Relaxed structures: HfSTe

In HfSTe, one Te atom in 8 was replaced by Sb, I or Bi. All runs used one cell of 24 atoms, in which the atoms and the lattice relaxed.

HfSTe (P-3m1), relaxed in r2SCAN+D3(BJ):
{"group": "P-3m1", "cell": {"a": 3.764, "c": 12.799}, "sites": [["Hf", "1a", 0, 0, 0], ["Hf", "1b", 0, 0, 0.5], ["S", "2d", "1/3", "2/3", 0.1077], ["Te", "2d", "1/3", "2/3", 0.6437]]}

HfSTe (P-3m1), relaxed in rVV10:
{"group": "P-3m1", "cell": {"a": 3.804, "c": 12.772}, "sites": [["Hf", "1a", 0, 0, 0], ["Hf", "1b", 0, 0, 0.5], ["S", "2d", "1/3", "2/3", 0.1095], ["Te", "2d", "1/3", "2/3", 0.6466]]}

HfSTe (P-3m1), relaxed in HSE06+D3(BJ):
{"group": "P-3m1", "cell": {"a": 3.708, "c": 12.312}, "sites": [["Hf", "1a", 0, 0, 0], ["Hf", "1b", 0, 0, 0.5], ["S", "2d", "1/3", "2/3", 0.1134], ["Te", "2d", "1/3", "2/3", 0.65]]}

Sb substituting for Te in HfSTe (P-3m1), 1 in 8, relaxed in r2SCAN+D3(BJ):
{"group": "P3m1", "cell": {"a": 7.508, "c": 12.829}, "sites": [["Hf", "1b", "1/3", "2/3", 0.001], ["Hf", "1b", "1/3", "2/3", 0.5003], ["Hf", "3d", 0.3303, 0.1652, 0.5001], ["Hf", "3d", 0.3334, 0.1667, 0.0001], ["S", "1a", 0, 0, 0.8923], ["S", "1c", "2/3", "1/3", 0.108], ["S", "3d", 0.0003, 0.5002, 0.8926], ["S", "3d", 0.1663, 0.3327, 0.1081], ["Sb", "1a", 0, 0, 0.3512], ["Te", "1c", "2/3", "1/3", 0.6425], ["Te", "3d", 0.0003, 0.5001, 0.3561], ["Te", "3d", 0.167, 0.3339, 0.6445]]}

Sb substituting for Te in HfSTe (P-3m1), 1 in 8, relaxed in rVV10:
{"group": "P3m1", "cell": {"a": 7.557, "c": 12.855}, "sites": [["Hf", "1b", "1/3", "2/3", 0.0011], ["Hf", "1b", "1/3", "2/3", 0.5008], ["Hf", "3d", 0.3305, 0.1652, 0.5009], ["Hf", "3d", 0.3335, 0.1668, 0.9996], ["S", "1a", 0, 0, 0.8899], ["S", "1c", "2/3", "1/3", 0.1097], ["S", "3d", 0.0005, 0.5003, 0.8903], ["S", "3d", 0.1662, 0.3324, 0.1098], ["Sb", "1a", 0, 0, 0.3466], ["Te", "1c", "2/3", "1/3", 0.6462], ["Te", "3d", 0.1669, 0.3339, 0.6481], ["Te", "3d", 0.5, 0.0001, 0.3531]]}

Sb substituting for Te in HfSTe (P-3m1), 1 in 8, relaxed in HSE06+D3(BJ):
{"group": "P3m1", "cell": {"a": 7.374, "c": 12.36}, "sites": [["Hf", "1b", "1/3", "2/3", 0.0016], ["Hf", "1b", "1/3", "2/3", 0.5003], ["Hf", "3d", 0.3311, 0.1655, 0.5006], ["Hf", "3d", 0.3334, 0.1667, 0.9998], ["S", "1a", 0, 0, 0.886], ["S", "1c", "2/3", "1/3", 0.1138], ["S", "3d", 0.0009, 0.5005, 0.8867], ["S", "3d", 0.1659, 0.3318, 0.1141], ["Sb", "1a", 0, 0, 0.3438], ["Te", "1c", "2/3", "1/3", 0.6494], ["Te", "3d", 0.1669, 0.3339, 0.6512], ["Te", "3d", 0.5001, 0.0001, 0.3494]]}

I substituting for Te in HfSTe (P-3m1), 1 in 8, relaxed in r2SCAN+D3(BJ):
{"group": "P3m1", "cell": {"a": 7.545, "c": 12.767}, "sites": [["Hf", "1b", "1/3", "2/3", 0.5002], ["Hf", "1b", "1/3", "2/3", 0.9994], ["Hf", "3d", 0.3334, 0.1667, 0.9992], ["Hf", "3d", 0.341, 0.1705, 0.5024], ["I", "1a", 0, 0, 0.3545], ["S", "1a", 0, 0, 0.8915], ["S", "1c", "2/3", "1/3", 0.107], ["S", "3d", 0.0004, 0.5002, 0.8915], ["S", "3d", 0.1666, 0.3332, 0.1074], ["Te", "1c", "2/3", "1/3", 0.6471], ["Te", "3d", 0.1659, 0.3319, 0.6427], ["Te", "3d", 0.5006, 0.0012, 0.3569]]}

I substituting for Te in HfSTe (P-3m1), 1 in 8, relaxed in rVV10:
{"group": "P3m1", "cell": {"a": 7.611, "c": 12.752}, "sites": [["Hf", "1b", "1/3", "2/3", 0.5001], ["Hf", "1b", "1/3", "2/3", 0.9994], ["Hf", "3d", 0.3334, 0.1667, 0.9993], ["Hf", "3d", 0.3417, 0.1708, 0.5023], ["I", "1a", 0, 0, 0.3516], ["S", "1a", 0, 0, 0.8896], ["S", "1c", "2/3", "1/3", 0.1091], ["S", "3d", 0.0003, 0.5001, 0.8895], ["S", "3d", 0.1667, 0.3334, 0.1094], ["Te", "1c", "2/3", "1/3", 0.6505], ["Te", "3d", 0.166, 0.332, 0.6458], ["Te", "3d", 0.5005, 0.001, 0.3535]]}

I substituting for Te in HfSTe (P-3m1), 1 in 8, relaxed in HSE06+D3(BJ):
{"group": "P3m1", "cell": {"a": 7.434, "c": 12.284}, "sites": [["Hf", "1b", "1/3", "2/3", 0.5003], ["Hf", "1b", "1/3", "2/3", 0.9991], ["Hf", "3d", 0.3334, 0.1667, 0.999], ["Hf", "3d", 0.3405, 0.1702, 0.5025], ["I", "1a", 0, 0, 0.3492], ["S", "1a", 0, 0, 0.8857], ["S", "1c", "2/3", "1/3", 0.1126], ["S", "3d", 0.0003, 0.5002, 0.8856], ["S", "3d", 0.1667, 0.3335, 0.1128], ["Te", "1c", "2/3", "1/3", 0.6533], ["Te", "3d", 0.166, 0.332, 0.6492], ["Te", "3d", 0.5006, 0.0012, 0.3508]]}

Bi substituting for Te in HfSTe (P-3m1), 1 in 8, relaxed in r2SCAN+D3(BJ):
{"group": "P3m1", "cell": {"a": 7.485, "c": 12.917}, "sites": [["Bi", "1a", 0, 0, 0.3415], ["Hf", "1b", "1/3", "2/3", 0.5021], ["Hf", "1b", "1/3", "2/3", 0.9998], ["Hf", "3d", 0.3327, 0.1664, 0.5038], ["Hf", "3d", 0.3337, 0.1668, 0.9988], ["S", "1a", 0, 0, 0.8914], ["S", "1c", "2/3", "1/3", 0.1068], ["S", "3d", 0.0003, 0.5002, 0.8916], ["S", "3d", 0.1664, 0.3328, 0.1066], ["Te", "1c", "2/3", "1/3", 0.645], ["Te", "3d", 0.1668, 0.3336, 0.6457], ["Te", "3d", 0.5, 0, 0.358]]}

Bi substituting for Te in HfSTe (P-3m1), 1 in 8, relaxed in rVV10:
{"group": "P3m1", "cell": {"a": 7.543, "c": 12.935}, "sites": [["Bi", "1a", 0, 0, 0.3371], ["Hf", "1b", "1/3", "2/3", 0.5026], ["Hf", "1b", "1/3", "2/3", 0.9998], ["Hf", "3d", 0.3327, 0.1663, 0.5045], ["Hf", "3d", 0.3338, 0.1669, 0.9983], ["S", "1a", 0, 0, 0.8892], ["S", "1c", "2/3", "1/3", 0.1083], ["S", "3d", 0.0005, 0.5003, 0.8894], ["S", "3d", 0.1663, 0.3326, 0.1083], ["Te", "1c", "2/3", "1/3", 0.6485], ["Te", "3d", 0.1669, 0.3338, 0.6491], ["Te", "3d", 0.5001, 0.0002, 0.3552]]}

Bi substituting for Te in HfSTe (P-3m1), 1 in 8, relaxed in HSE06+D3(BJ):
{"group": "P3m1", "cell": {"a": 7.353, "c": 12.45}, "sites": [["Bi", "1a", 0, 0, 0.3351], ["Hf", "1b", "1/3", "2/3", 0.5022], ["Hf", "1b", "1/3", "2/3", 0.9998], ["Hf", "3d", 0.3333, 0.1667, 0.5044], ["Hf", "3d", 0.3338, 0.1669, 0.9984], ["S", "1a", 0, 0, 0.8853], ["S", "1c", "2/3", "1/3", 0.1125], ["S", "3d", 0.0006, 0.5003, 0.8855], ["S", "3d", 0.1663, 0.3325, 0.1123], ["Te", "1c", "2/3", "1/3", 0.652], ["Te", "3d", 0.1669, 0.3338, 0.6523], ["Te", "3d", 0.5002, 0.0003, 0.3515]]}
